Computed properties of VFeCoIn (F-43m)

VFeCoIn was built from VFeCoGa (F-43m) by replacing Ga by In.

Our DFT code relaxed the cell in PBEsol, with our DFT code's soft PAW datasets, plane waves to 420 eV, Gaussian smearing of 0.1 eV. A copy was also relaxed with the machine-learned potential SevenNet-l3i5 and LDA (GPAW).

Computing times, on virtual CPUs of a shared AMD EPYC server
Method | k-points | One run
PBEsol (our DFT code) | 11×11×11 | 36 s on 1 CPU
LDA (GPAW) | 11×11×11 | not given
r2SCAN (our DFT code) | 11×11×11 | 38 s on 1 CPU
TASK (VASP) | 11×11×11 | not given
SevenNet-l3i5 | n/a | under 1 s on 1 CPU
PBEsol+DMFT (w2dynamics) | 18×18×18 | not given
One run is the wall time to compute the 4-atom cell from scratch, at fixed geometry with those k-points, plus any analysis of its bands, orbitals and charges, which differs between methods. DMFT's k-points and times are for primitive cells, which can have fewer atoms, and one run covers its bands and all the iterations of its loop.

The density of states is a broadened average over interpolated bands, and can be 20% or more from the value at the Fermi level itself. Bulk VFeCoIn was computed with parallel spins. At its relaxed geometry under PBEsol, one antiparallel start ends about 30 meV per magnetic atom lower, so the moment, gap and stability given are not the ground state's.

The crystal is cubic (F-43m). Its primitive cell in extended XYZ format, in Å:
4
Lattice="-2.0885 -2.0885 2.9536 0 -4.177 0 2.0885 -2.0885 2.9536" pbc="T T T"
V 0 0 0
Fe 0 -6.266 4.43
Co 0 -2.089 1.477
In 0 -4.177 2.954

Property | Method and value
Formation energy (eV/atom) | PBEsol gives 0.035, SevenNet-l3i5 gives 0.047, LDA gives −0.031
Spin moment per atom (μB) | PBEsol gives 0.26, LDA gives 0.24
Volume per atom (Å³) | PBEsol gives 12.88, SevenNet-l3i5 gives 13.56, LDA gives 12.46
Bulk modulus (GPa) | PBEsol gives 197
Density of states at E_F (states/eV per atom) | PBEsol gives 0.83, LDA gives 1.00

It has no band gap in PBEsol, and the states at the Fermi level are mainly V d, Co d and Fe d. The hybrid HSE06 in our DFT code has no result, as its electronic state failed the program's own checks. The hybrid HSEsol in our DFT code has no result, as its electronic state failed the program's own checks. Dynamical mean-field theory (PBEsol+DMFT in w2dynamics; U = 7.3 eV and J = 0.88 eV on Co d; U = 6.6 eV and J = 0.82 eV on Fe d; U = 4.9 eV and J = 0.64 eV on V d) describes the paramagnet at 600 K. Such results depend on U and J. The paramagnet is a metal whose quasiparticles are damped, so its mass enhancement is rough. It has a mass enhancement of 2.1 and unscreened d moments of up to 0.8 μB.

At 0 K, PBEsol finds no imaginary vibration at the zone centre, though SevenNet-l3i5 finds it unstable, with imaginary vibration at the zone centre (down to 61i cm⁻¹). In PBEsol it is unstable against its elements.